Relaxed structures: MgSnN2

Biaxial strain was applied to MgSnN2 in the (0001) plane. Positive strain is tensile. The atoms and the rest of the lattice relaxed, so that the only stress is the imposed one.

MgSnN2 (P3m1), relaxed in r2SCAN+D3(BJ) (VASP):
{"group": "P3m1", "cell": {"a": 3.412, "c": 5.509}, "sites": [["Mg", "1a", 0, 0, 0.9844], ["N", "1a", 0, 0, 0.3706], ["N", "1b", "1/3", "2/3", 0.8784], ["Sn", "1b", "1/3", "2/3", 0.5166]]}

MgSnN2 (P3m1), relaxed in WC (SIESTA):
{"group": "P3m1", "cell": {"a": 3.451, "c": 5.601}, "sites": [["Mg", "1a", 0, 0, 0.9843], ["N", "1a", 0, 0, 0.3686], ["N", "1b", "1/3", "2/3", 0.8785], ["Sn", "1b", "1/3", "2/3", 0.5186]]}

MgSnN2 (P3m1), -1% biaxial strain in the (0001) plane, relaxed in PBE (VASP):
{"group": "P3m1", "cell": {"a": 3.418, "c": 5.632}, "sites": [["Mg", "1a", 0, 0, 0.9851], ["N", "1a", 0, 0, 0.369], ["N", "1b", "1/3", "2/3", 0.8762], ["Sn", "1b", "1/3", "2/3", 0.5197]]}

MgSnN2 (P3m1), -1% biaxial strain in the (0001) plane, relaxed in WC (SIESTA):
{"group": "P3m1", "cell": {"a": 3.417, "c": 5.64}, "sites": [["Mg", "1a", 0, 0, 0.9857], ["N", "1a", 0, 0, 0.3674], ["N", "1b", "1/3", "2/3", 0.8768], ["Sn", "1b", "1/3", "2/3", 0.5201]]}

MgSnN2 (P3m1), -2% biaxial strain in the (0001) plane, relaxed in PBE (VASP):
{"group": "P3m1", "cell": {"a": 3.384, "c": 5.666}, "sites": [["Mg", "1a", 0, 0, 0.9864], ["N", "1a", 0, 0, 0.3678], ["N", "1b", "1/3", "2/3", 0.8747], ["Sn", "1b", "1/3", "2/3", 0.5211]]}

MgSnN2 (P3m1), -2% biaxial strain in the (0001) plane, relaxed in WC (SIESTA):
{"group": "P3m1", "cell": {"a": 3.382, "c": 5.677}, "sites": [["Mg", "1a", 0, 0, 0.9871], ["N", "1a", 0, 0, 0.3662], ["N", "1b", "1/3", "2/3", 0.8752], ["Sn", "1b", "1/3", "2/3", 0.5216]]}

MgSnN2 (P3m1), -3% biaxial strain in the (0001) plane, relaxed in PBE (VASP):
{"group": "P3m1", "cell": {"a": 3.349, "c": 5.7}, "sites": [["Mg", "1a", 0, 0, 0.9878], ["N", "1a", 0, 0, 0.3666], ["N", "1b", "1/3", "2/3", 0.8732], ["Sn", "1b", "1/3", "2/3", 0.5224]]}

MgSnN2 (P3m1), -3% biaxial strain in the (0001) plane, relaxed in r2SCAN+D3(BJ) (VASP):
{"group": "P3m1", "cell": {"a": 3.309, "c": 5.623}, "sites": [["Mg", "1a", 0, 0, 0.9887], ["N", "1a", 0, 0, 0.3664], ["N", "1b", "1/3", "2/3", 0.8736], ["Sn", "1b", "1/3", "2/3", 0.5213]]}

MgSnN2 (P3m1), -3% biaxial strain in the (0001) plane, relaxed in WC (SIESTA):
{"group": "P3m1", "cell": {"a": 3.348, "c": 5.712}, "sites": [["Mg", "1a", 0, 0, 0.9885], ["N", "1a", 0, 0, 0.365], ["N", "1b", "1/3", "2/3", 0.8735], ["Sn", "1b", "1/3", "2/3", 0.523]]}

MgSnN2 (P3m1), -3% biaxial strain in the (0001) plane, other dimensions held, relaxed in PBE (VASP):
{"group": "P3m1", "cell": {"a": 3.349, "c": 5.596}, "sites": [["Mg", "1a", 0, 0, 0.9873], ["N", "1a", 0, 0, 0.3661], ["N", "1b", "1/3", "2/3", 0.8762], ["Sn", "1b", "1/3", "2/3", 0.5203]]}

MgSnN2 (P3m1), -3% biaxial strain in the (0001) plane, other dimensions held, relaxed in WC (SIESTA):
{"group": "P3m1", "cell": {"a": 3.348, "c": 5.601}, "sites": [["Mg", "1a", 0, 0, 0.9877], ["N", "1a", 0, 0, 0.3646], ["N", "1b", "1/3", "2/3", 0.8769], ["Sn", "1b", "1/3", "2/3", 0.5208]]}
